Relaxed structures: TaNbN2

One point defect at a time was put into TaNbN2: Nb vacancy; Ta-on-Nb antisite; B interstitial. The perfect cell has 36 atoms. Its lattice was held, and the atoms relaxed.

A neutral Nb vacancy in TaNbN2 (P-6m2), 36-atom cell, relaxed in PBEsol (Quantum ESPRESSO):
{"group": "R3m", "cell": {"a": 8.787, "c": 17.189}, "sites": [["N", "9b", 0.097, 0.5485, 0.5804], ["N", "9b", 0.0978, 0.5489, 0.7529], ["N", "9b", 0.1102, 0.5551, 0.0824], ["N", "9b", 0.1105, 0.5553, 0.9156], ["N", "9b", 0.1108, 0.2217, 0.7516], ["N", "9b", 0.1109, 0.5555, 0.2503], ["Nb", "3a", 0, 0, 0.3315], ["Nb", "3a", 0, 0, 0.6685], ["Nb", "18c", 0.0021, 0.3383, 0.6666], ["Ta", "3a", 0, 0, 0.1582], ["Ta", "3a", 0, 0, 0.5], ["Ta", "3a", 0, 0, 0.8424], ["Ta", "18c", 0.0014, 0.3334, 0.1666]]}

A neutral Ta-on-Nb antisite in TaNbN2 (P-6m2), 36-atom cell, relaxed in PBEsol (Quantum ESPRESSO):
{"group": "R3m", "cell": {"a": 8.787, "c": 17.189}, "sites": [["N", "9b", 0.1104, 0.2207, 0.9163], ["N", "9b", 0.1104, 0.2207, 0.0837], ["N", "9b", 0.1111, 0.2222, 0.4173], ["N", "9b", 0.1111, 0.2222, 0.7506], ["N", "9b", 0.1111, 0.2222, 0.5826], ["N", "9b", 0.1111, 0.2222, 0.2494], ["Nb", "3a", 0, 0, 0.3334], ["Nb", "3a", 0, 0, 0.6666], ["Nb", "18c", 0, 0.333, "2/3"], ["Ta", "3a", 0, 0, 0], ["Ta", "3a", 0, 0, 0.1669], ["Ta", "3a", 0, 0, 0.5], ["Ta", "3a", 0, 0, 0.8331], ["Ta", "18c", 0, 0.3334, 0.5]]}

A neutral B interstitial in TaNbN2 (P-6m2), 36-atom cell, relaxed in PBEsol (Quantum ESPRESSO):
{"group": "R3m", "cell": {"a": 8.787, "c": 17.189}, "sites": [["B", "3a", 0, 0, 0.9712], ["N", "9b", 0.2146, 0.1073, 0.9718], ["N", "9b", 0.2196, 0.1098, 0.4708], ["N", "9b", 0.2206, 0.1103, 0.1369], ["N", "9b", 0.2215, 0.1108, 0.6387], ["N", "9b", 0.222, 0.4441, 0.9723], ["N", "9b", 0.2221, 0.111, 0.8024], ["Nb", "9b", 0.1036, 0.5518, 0.5518], ["Nb", "9b", 0.1111, 0.2221, 0.2217], ["Nb", "9b", 0.1111, 0.2222, 0.5542], ["Ta", "9b", 0.1036, 0.5518, 0.724], ["Ta", "9b", 0.1107, 0.5553, 0.0545], ["Ta", "9b", 0.111, 0.2219, 0.7208]]}
